Relaxed structures: W2MoAl8

In W2MoAl8, one Al atom in 24 (next to 7 Al and 5 W) was replaced by Cd, In or Hg. All runs used one cell of 33 atoms, in which the atoms and the lattice relaxed.

W2MoAl8 (C2/m), relaxed in r2SCAN:
{"group": "C2/m", "cell": {"a": 9.129, "b": 3.653, "c": 10.017, "beta": 100.89}, "sites": [["Al", "4i", 0.0395, 0.5, 0.8211], ["Al", "4i", 0.1327, 0.5, 0.4572], ["Al", "4i", 0.1864, 0, 0.2774], ["Al", "4i", 0.2283, 0.5, 0.0905], ["Mo", "2a", 0, 0, 0], ["W", "4i", 0.0942, 0, 0.658]]}

W2MoAl8 (C2/m), relaxed in PBEsol:
{"group": "C2/m", "cell": {"a": 9.123, "b": 3.648, "c": 10.0, "beta": 100.84}, "sites": [["Al", "4i", 0.0397, 0.5, 0.8214], ["Al", "4i", 0.1327, 0.5, 0.4573], ["Al", "4i", 0.1863, 0, 0.2772], ["Al", "4i", 0.2282, 0.5, 0.0904], ["Mo", "2a", 0, 0, 0], ["W", "4i", 0.0939, 0, 0.6575]]}

W2MoAl8 (C2/m), relaxed in HSE06:
{"group": "C2/m", "cell": {"a": 9.133, "b": 3.637, "c": 10.028, "beta": 100.66}, "sites": [["Al", "4i", 0.0395, 0.5, 0.8218], ["Al", "4i", 0.1321, 0.5, 0.4576], ["Al", "4i", 0.1868, 0, 0.2781], ["Al", "4i", 0.2283, 0.5, 0.0905], ["Mo", "2a", 0, 0, 0], ["W", "4i", 0.0942, 0, 0.6592]]}

Cd substituting for Al (next to 7 Al and 5 W) in W2MoAl8 (C2/m), 1 in 24, relaxed in r2SCAN:
33
Lattice="-4.5916 -5.5224 0.0194 -4.5916 5.5224 0.0194 1.9181 0 -9.8149" pbc="T T T"
Mo -7.262 0 -9.774
Al -5.33 -1.847 -8.901
Al -0.748 0 -8.913
Al -5.33 1.847 -8.901
Al -3.368 -3.694 -8.049
Al -3.377 0 -8.029
Al -3.368 3.694 -8.049
Al -1.477 -1.844 -7.088
Al -6.062 0 -7.091
Al -1.477 1.844 -7.088
W -4.162 -1.877 -6.455
W -4.162 1.877 -6.455
W 0.407 0 -6.449
Al -2.36 -3.684 -5.316
Al -2.331 0 -5.317
Al -2.36 3.684 -5.316
Al -4.939 -3.676 -4.455
Al -4.939 3.676 -4.455
Cd -4.988 0 -4.441
W -3.04 -1.871 -3.348
W -7.74 0 -3.302
W -3.04 1.871 -3.348
Al -5.798 -1.84 -2.666
Al -1.19 0 -2.711
Al -5.798 1.84 -2.666
Al -3.894 -3.675 -1.733
Al -3.852 0 -1.738
Al -3.894 3.675 -1.733
Al -1.923 -1.838 -0.88
Al -6.521 0 -0.863
Al -1.923 1.838 -0.88
Mo -4.59 -1.836 0.015
Mo -4.59 1.836 0.015

Cd substituting for Al (next to 7 Al and 5 W) in W2MoAl8 (C2/m), 1 in 24, relaxed in PBEsol:
33
Lattice="-4.5865 -5.5153 0.0163 -4.5865 5.5153 0.0163 1.9094 0 -9.7912" pbc="T T T"
Al -5.33 -1.844 -8.884
Al -0.753 0 -8.894
Al -5.33 1.844 -8.884
Al -3.37 -3.691 -8.036
Al -3.379 0 -8.015
Al -3.37 3.691 -8.036
Al -1.479 -1.842 -7.074
Al -6.058 0 -7.074
Al -1.479 1.842 -7.074
W -4.159 -1.875 -6.437
W 0.405 0 -6.429
W -4.159 1.875 -6.437
Al -2.359 -3.68 -5.304
Al -2.338 0 -5.306
Al -2.359 3.68 -5.304
Al -4.936 -3.672 -4.449
Cd -4.983 0 -4.432
Al -4.936 3.672 -4.449
W -3.042 -1.868 -3.348
W -7.735 0 -3.306
W -3.042 1.868 -3.348
Al -5.792 -1.837 -2.665
Al -1.192 0 -2.703
Al -5.792 1.837 -2.665
Al -3.89 -3.67 -1.729
Al -3.852 0 -1.736
Al -3.89 3.67 -1.729
Al -1.922 -1.835 -0.88
Al -6.514 0 -0.865
Al -1.922 1.835 -0.88
Mo -4.586 -1.833 0.012
Mo -9.17 0 0.033
Mo -4.586 1.833 0.012

Cd substituting for Al (next to 7 Al and 5 W) in W2MoAl8 (C2/m), 1 in 24, relaxed in HSE06:
33
Lattice="-4.5966 -5.4946 0.0107 -4.5966 5.4946 0.0107 1.9016 0 -9.8335" pbc="T T T"
Mo -7.288 0 -9.809
Al -5.351 -1.837 -8.931
Al -0.766 0 -8.934
Al -5.351 1.837 -8.931
Al -3.384 -3.674 -8.08
Al -3.395 0 -8.063
Al -3.384 3.674 -8.08
Al -1.488 -1.837 -7.096
Al -6.082 0 -7.112
Al -1.488 1.837 -7.096
W -4.176 -1.864 -6.489
W 0.395 0 -6.481
W -4.176 1.864 -6.489
Al -2.385 -3.673 -5.327
Al -2.353 0 -5.331
Al -2.385 3.673 -5.327
Al -4.945 -3.663 -4.476
Cd -5 0 -4.462
Al -4.945 3.663 -4.476
W -3.048 -1.859 -3.351
W -3.048 1.859 -3.351
W -7.753 0 -3.306
Al -5.815 -1.832 -2.691
Al -1.195 0 -2.725
Al -5.815 1.832 -2.691
Al -3.903 -3.655 -1.738
Al -3.863 0 -1.746
Al -3.903 3.655 -1.738
Al -1.927 -1.827 -0.887
Al -6.529 0 -0.877
Al -1.927 1.827 -0.887
Mo -4.594 -1.826 0.004
Mo -4.594 1.826 0.004

In substituting for Al (next to 7 Al and 5 W) in W2MoAl8 (C2/m), 1 in 24, relaxed in r2SCAN:
33
Lattice="-4.5847 -5.506 0.005 -4.5847 5.506 0.005 1.8846 0 -9.8839" pbc="T T T"
Mo -7.283 0 -9.873
Al -5.358 -1.84 -8.992
Al -0.779 0 -8.98
Al -5.358 1.84 -8.992
Al -3.398 -3.681 -8.127
Al -3.395 0 -8.112
Al -3.398 3.681 -8.127
Al -1.515 -1.84 -7.152
Al -6.108 0 -7.174
Al -1.515 1.84 -7.152
W -4.2 -1.861 -6.541
W 0.373 0 -6.509
W -4.2 1.861 -6.541
Al -2.387 -3.642 -5.381
Al -2.306 0 -5.37
Al -2.387 3.642 -5.381
Al -4.946 -3.655 -4.507
In -4.979 0 -4.502
Al -4.946 3.655 -4.507
W -3.047 -1.858 -3.355
W -7.693 0 -3.351
W -3.047 1.858 -3.355
Al -5.778 -1.862 -2.679
Al -1.178 0 -2.747
Al -5.778 1.862 -2.679
Al -3.883 -3.673 -1.753
Al -3.883 3.673 -1.753
Al -3.839 0 -1.732
Al -1.92 -1.825 -0.882
Al -6.504 0 -0.888
Al -1.92 1.825 -0.882
Mo -4.585 -1.836 0.002
Mo -4.585 1.836 0.002

In substituting for Al (next to 7 Al and 5 W) in W2MoAl8 (C2/m), 1 in 24, relaxed in PBEsol:
33
Lattice="-4.581 -5.4989 0.0025 -4.581 5.4989 0.0025 1.8778 0 -9.8632" pbc="T T T"
Al -5.36 -1.837 -8.977
Al -0.785 0 -8.963
Al -5.36 1.837 -8.977
Al -3.401 -3.677 -8.116
Al -3.399 0 -8.101
Al -3.401 3.677 -8.116
Al -6.106 0 -7.161
Al -1.518 -1.837 -7.139
Al -1.518 1.837 -7.139
W -4.198 -1.859 -6.525
W 0.37 0 -6.491
W -4.198 1.859 -6.525
Al -2.387 -3.639 -5.37
Al -2.31 0 -5.36
Al -2.387 3.639 -5.37
Al -4.944 -3.651 -4.502
In -4.975 0 -4.495
Al -4.944 3.651 -4.502
W -3.047 -1.856 -3.356
W -7.689 0 -3.354
W -3.047 1.856 -3.356
Al -5.773 -1.858 -2.677
Al -1.179 0 -2.74
Al -5.773 1.858 -2.677
Al -3.879 -3.668 -1.749
Al -3.84 0 -1.73
Al -3.879 3.668 -1.749
Al -1.919 -1.822 -0.881
Al -6.498 0 -0.889
Al -1.919 1.822 -0.881
Mo -4.582 -1.834 -0.001
Mo -9.16 0 0.005
Mo -4.582 1.834 -0.001

In substituting for Al (next to 7 Al and 5 W) in W2MoAl8 (C2/m), 1 in 24, relaxed in HSE06:
33
Lattice="-4.586 -5.4829 -0.0038 -4.586 5.4829 -0.0038 1.8661 0 -9.897" pbc="T T T"
Mo -7.304 0 -9.902
Al -5.376 -1.832 -9.016
Al -0.797 0 -8.997
Al -5.376 1.832 -9.016
Al -3.414 -3.665 -8.153
Al -3.414 3.665 -8.153
Al -3.41 0 -8.141
Al -1.526 -1.833 -7.158
Al -6.12 0 -7.189
Al -1.526 1.833 -7.158
W -4.211 -1.852 -6.571
W -4.211 1.852 -6.571
W 0.361 0 -6.531
Al -2.404 -3.627 -5.391
Al -2.324 0 -5.38
Al -2.404 3.627 -5.391
Al -4.949 -3.64 -4.527
In -4.985 0 -4.523
Al -4.949 3.64 -4.527
W -3.056 -1.85 -3.356
W -7.7 0 -3.36
W -3.056 1.85 -3.356
Al -1.187 0 -2.763
Al -5.788 -1.855 -2.701
Al -5.788 1.855 -2.701
Al -3.888 -3.658 -1.757
Al -3.888 3.658 -1.757
Al -3.85 0 -1.74
Al -1.923 -1.816 -0.888
Al -6.508 0 -0.902
Al -1.923 1.816 -0.888
Mo -4.586 -1.829 -0.008
Mo -4.586 1.829 -0.008

Hg substituting for Al (next to 7 Al and 5 W) in W2MoAl8 (C2/m), 1 in 24, relaxed in r2SCAN:
33
Lattice="-4.5948 -5.5233 0.0199 -4.5948 5.5233 0.0199 1.9205 0 -9.8121" pbc="T T T"
Al -5.333 -1.847 -8.898
Al -0.748 0 -8.91
Al -5.333 1.847 -8.898
Al -3.367 -3.695 -8.048
Al -3.38 0 -8.027
Al -3.367 3.695 -8.048
Al -1.477 -1.847 -7.082
Al -6.071 0 -7.093
Al -1.477 1.847 -7.082
W 0.409 0 -6.454
W -4.163 -1.875 -6.449
W -4.163 1.875 -6.449
Al -2.364 -3.693 -5.316
Al -2.335 0 -5.317
Al -2.364 3.693 -5.316
Al -4.942 -3.69 -4.452
Al -4.942 3.69 -4.452
Hg -5.017 0 -4.418
W -3.031 -1.875 -3.356
W -3.031 1.875 -3.356
W -7.757 0 -3.291
Al -5.799 -1.838 -2.666
Al -1.188 0 -2.705
Al -5.799 1.838 -2.666
Al -3.895 -3.671 -1.734
Al -3.834 0 -1.73
Al -3.895 3.671 -1.734
Al -1.923 -1.84 -0.881
Al -6.526 0 -0.86
Al -1.923 1.84 -0.881
Mo -4.595 -1.835 0.013
Mo -9.188 0 0.038
Mo -4.595 1.835 0.013

Hg substituting for Al (next to 7 Al and 5 W) in W2MoAl8 (C2/m), 1 in 24, relaxed in PBEsol:
33
Lattice="-4.5902 -5.5161 0.0174 -4.5902 5.5161 0.0174 1.9134 0 -9.7913" pbc="T T T"
Al -5.333 -1.844 -8.883
Al -0.753 0 -8.892
Al -5.333 1.844 -8.883
Al -3.369 -3.691 -8.037
Al -3.382 0 -8.015
Al -3.369 3.691 -8.037
Al -1.478 -1.845 -7.07
Al -6.068 0 -7.078
Al -1.478 1.845 -7.07
W -4.16 -1.872 -6.432
W 0.407 0 -6.436
W -4.16 1.872 -6.432
Al -2.363 -3.688 -5.305
Al -2.339 0 -5.307
Al -2.363 3.688 -5.305
Al -4.939 -3.684 -4.446
Hg -5.01 0 -4.411
Al -4.939 3.684 -4.446
W -3.032 -1.872 -3.357
W -3.032 1.872 -3.357
W -7.751 0 -3.294
Al -5.795 -1.837 -2.663
Al -1.189 0 -2.698
Al -5.795 1.837 -2.663
Al -3.891 -3.666 -1.73
Al -3.837 0 -1.729
Al -3.891 3.666 -1.73
Al -1.922 -1.837 -0.88
Al -6.52 0 -0.862
Al -1.922 1.837 -0.88
Mo -4.592 -1.832 0.01
Mo -9.179 0 0.031
Mo -4.592 1.832 0.01

Hg substituting for Al (next to 7 Al and 5 W) in W2MoAl8 (C2/m), 1 in 24, relaxed in HSE06:
33
Lattice="-4.5983 -5.4987 0.011 -4.5983 5.4987 0.011 1.903 0 -9.8259" pbc="T T T"
Al -5.353 -1.839 -8.924
Al -0.765 0 -8.926
Al -5.353 1.839 -8.924
Al -3.383 -3.678 -8.076
Al -3.396 0 -8.058
Al -3.383 3.678 -8.076
Al -1.487 -1.84 -7.087
Al -6.087 0 -7.109
Al -1.487 1.84 -7.087
W -4.177 -1.863 -6.482
W 0.399 0 -6.479
W -4.177 1.863 -6.482
Al -2.385 -3.679 -5.325
Al -2.359 0 -5.327
Al -2.385 3.679 -5.325
Al -4.947 -3.674 -4.471
Al -4.947 3.674 -4.471
Hg -5.026 0 -4.44
W -3.04 -1.863 -3.354
W -3.04 1.863 -3.354
W -7.768 0 -3.298
Al -5.814 -1.831 -2.689
Al -1.193 0 -2.72
Al -5.814 1.831 -2.689
Al -3.903 -3.655 -1.738
Al -3.849 0 -1.738
Al -3.903 3.655 -1.738
Al -1.926 -1.83 -0.887
Al -6.534 0 -0.875
Al -1.926 1.83 -0.887
Mo -4.597 -1.826 0.002
Mo -9.195 0 0.021
Mo -4.597 1.826 0.002
